Relaxed structures: YRe2SiC

Biaxial strain was applied to YRe2SiC in the (001) plane. Positive strain is tensile. Indices refer to the conventional cell of the ordered crystal (Cmcm). The atoms and the rest of the lattice relaxed, so that the only stress is the imposed one.

YRe2SiC (Cmcm), unstable to distortion according to a learned potential, relaxed in PBE (GPAW):
{"group": "Cmcm", "cell": {"a": 3.946, "b": 10.896, "c": 7.28}, "sites": [["C", "4a", 0, 0, 0], ["Re", "8f", 0, 0.1735, 0.0617], ["Si", "4c", 0, 0.2647, 0.75], ["Y", "4c", 0, 0.4575, 0.25]]}

YRe2SiC (Cmcm), -2% biaxial strain in the (001) plane, relaxed in PBE (GPAW):
{"group": "Cmcm", "cell": {"a": 3.868, "b": 10.678, "c": 7.418}, "sites": [["C", "4a", 0, 0, 0], ["Re", "8f", 0, 0.1752, 0.0609], ["Si", "4c", 0, 0.262, 0.75], ["Y", "4c", 0, 0.4595, 0.25]]}

YRe2SiC (Cmcm), -1% biaxial strain in the (001) plane, relaxed in PBE (GPAW):
{"group": "Cmcm", "cell": {"a": 3.907, "b": 10.787, "c": 7.349}, "sites": [["C", "4a", 0, 0, 0], ["Re", "8f", 0, 0.1744, 0.0612], ["Si", "4c", 0, 0.2634, 0.75], ["Y", "4c", 0, 0.4585, 0.25]]}

YRe2SiC (Cmcm), +1% biaxial strain in the (001) plane, relaxed in PBE (GPAW):
{"group": "Cmcm", "cell": {"a": 3.986, "b": 11.005, "c": 7.209}, "sites": [["C", "4a", 0, 0, 0], ["Re", "8f", 0, 0.1725, 0.0623], ["Si", "4c", 0, 0.2663, 0.75], ["Y", "4c", 0, 0.4565, 0.25]]}

YRe2SiC (Cmcm), +2% biaxial strain in the (001) plane, relaxed in PBE (GPAW):
{"group": "Cmcm", "cell": {"a": 4.025, "b": 11.114, "c": 7.139}, "sites": [["C", "4a", 0, 0, 0], ["Re", "8f", 0, 0.1714, 0.0627], ["Si", "4c", 0, 0.2681, 0.75], ["Y", "4c", 0, 0.4555, 0.25]]}

YRe2SiC (Cmcm), +2% biaxial strain in the (001) plane, other dimensions held, relaxed in PBE (GPAW):
{"group": "Cmcm", "cell": {"a": 4.025, "b": 11.114, "c": 7.28}, "sites": [["C", "4a", 0, 0, 0], ["Re", "8f", 0, 0.172, 0.0622], ["Si", "4c", 0, 0.2668, 0.75], ["Y", "4c", 0, 0.4563, 0.25]]}
